Relaxed structures: CoSi2

Films of CoSi2 with (110) faces were cut to different thicknesses. Each has the bulk's composition, and bare surfaces. The in-plane lattice was held at the bulk's, and all atoms relaxed.

The (110) surface of CoSi2 (Fm-3m), 3.8 Å film, relaxed in PBEsol (GPAW):
6
Lattice="3.7666 0 0 0 5.3267 0 0 0 14.8785" pbc="T T F"
Co 1.883 2.663 6.425
Si 0 1.294 6.584
Si 0 4.033 6.584
Si 1.883 1.37 8.295
Si 1.883 3.957 8.295
Co 0 0 8.453

The (110) surface of CoSi2 (Fm-3m), 5.6 Å film, relaxed in PBEsol (GPAW):
9
Lattice="3.7666 0 0 0 5.3267 0 0 0 16.7569" pbc="T T F"
Si 0 1.326 6.537
Co 1.883 2.663 6.485
Si 0 4 6.537
Co 0 0 8.378
Si 1.883 1.353 8.378
Si 1.883 3.973 8.378
Si 0 1.326 10.22
Si 0 4 10.22
Co 1.883 2.663 10.272

The (110) surface of CoSi2 (Fm-3m), 7.5 Å film, relaxed in PBEsol (GPAW):
12
Lattice="3.7666 0 0 0 5.3267 0 0 0 18.6354" pbc="T T F"
Si 0 1.33 6.541
Co 1.883 2.663 6.461
Si 0 3.996 6.541
Si 1.883 1.342 8.341
Si 1.883 3.984 8.341
Co 0 0 8.407
Co 1.883 2.663 10.228
Si 0 1.321 10.295
Si 0 4.006 10.295
Si 1.883 1.333 12.094
Si 1.883 3.994 12.094
Co 0 0 12.174

The (110) surface of CoSi2 (Fm-3m), 9.4 Å film, relaxed in PBEsol (GPAW):
15
Lattice="3.7666 0 0 0 5.3267 0 0 0 20.5139" pbc="T T F"
Si 0 1.345 6.546
Co 1.883 2.663 6.484
Si 0 3.982 6.546
Co 0 0 8.396
Si 1.883 1.339 8.36
Si 1.883 3.988 8.36
Si 0 1.349 10.257
Co 1.883 2.663 10.257
Si 0 3.978 10.257
Co 0 0 12.118
Si 1.883 1.339 12.154
Si 1.883 3.988 12.154
Si 0 1.345 13.967
Co 1.883 2.663 14.03
Si 0 3.982 13.967
